Orthorhombic La2Co2O5 from first principles

La2Co2O5 was modelled from La2Cu2O5 (Pbam) by replacing Cu by Co.

Method
We optimised the atoms and lattice with plane-wave r2SCAN in VASP, keeping the symmetry. We then ran the hybrid HSE06 (VASP) on the result.

Computing times, on virtual CPUs of a shared Intel Xeon server
Method | k-points | One run
r2SCAN (VASP) | 6×3×8 | not given
HSE06 (VASP) | 3×2×5 | not given
PBEsol+DMFT (w2dynamics) | 10×6×4 | 22 min on 8 CPUs
One run is the wall time to compute the 18-atom cell from scratch, at fixed geometry with those k-points, plus any analysis of its bands, orbitals and charges, which differs between methods. DMFT's k-points and times are for primitive cells, which can have fewer atoms, and one run covers its bands and all the iterations of its loop.

A machine-learned potential finds that this structure, once disturbed, distorts and gains at least 9 meV per atom. r2SCAN tends to overstate a metal's moments. The density of states is a broadened average over interpolated bands, and can be 20% or more from the value at the Fermi level itself. Bulk La2Co2O5 was computed with parallel spins. At its relaxed geometry under PBEsol, one antiparallel start ends about 105 meV per magnetic atom higher, and no other order was tried. That test may not hold for r2SCAN, which finds much larger moments.

Structure
The crystal is orthorhombic (Pbam). Its primitive cell in fractional coordinates:
a, b, c = 5.494, 10.701, 3.73 Å; α, β, γ = 90°, 90°, 90°
O 0 0 0.5
O 0.5 0.5 0.5
O 0.1876 0.3997 0
O 0.8124 0.6003 0
O 0.6876 0.1003 0
O 0.3124 0.8997 0
O 0.0886 0.731 0.5
O 0.9114 0.269 0.5
O 0.5886 0.769 0.5
O 0.4114 0.231 0.5
Co 0.1897 0.393 0.5
Co 0.8103 0.607 0.5
Co 0.6897 0.107 0.5
Co 0.3103 0.893 0.5
La 0.1896 0.1372 0
La 0.8104 0.8628 0
La 0.6896 0.3628 0
La 0.3104 0.6372 0

Stability
At 0 K, the machine-learned potential MACE-MPA-0 finds it unstable, with imaginary vibration in a supercell of 72 atoms (down to 83i cm⁻¹).

Properties
Property | Method and value
Formation energy (eV/atom) | r2SCAN gives −2.525
Spin moment per atom (μB) | r2SCAN gives 0.52, HSE06 gives 0.67
Volume per atom (Å³) | r2SCAN gives 12.18
Density of states within 0.4 eV of E_F (states/eV per atom) | r2SCAN gives 0.42

It has no band gap in r2SCAN, and the states at the Fermi level are mainly Co d. PBEsol in the program VASP disagrees on the density of states within 0.4 eV of E_F, giving 0.59 states/eV per atom. The machine-learned potential MACE-MPA-0 disagrees on the volume per atom, giving 13.22 Å³. Dynamical mean-field theory (PBEsol+DMFT in w2dynamics; U = 8.1 eV and J = 0.88 eV on Co d; a static U of 8 eV on O p; no 4f states) describes the paramagnet at 600 K. Such results depend on U and J, and a gap is typically 0.6 eV off. The paramagnet is an insulator, whose states are 47% Co d just below the gap and 47% just above. It has a gap of about 1.2 eV and unscreened d moments of up to 2.8 μB.

Experiment
A sample of this composition has been made, with a cell that fits Pnma (quoted by Meng et al., 2021).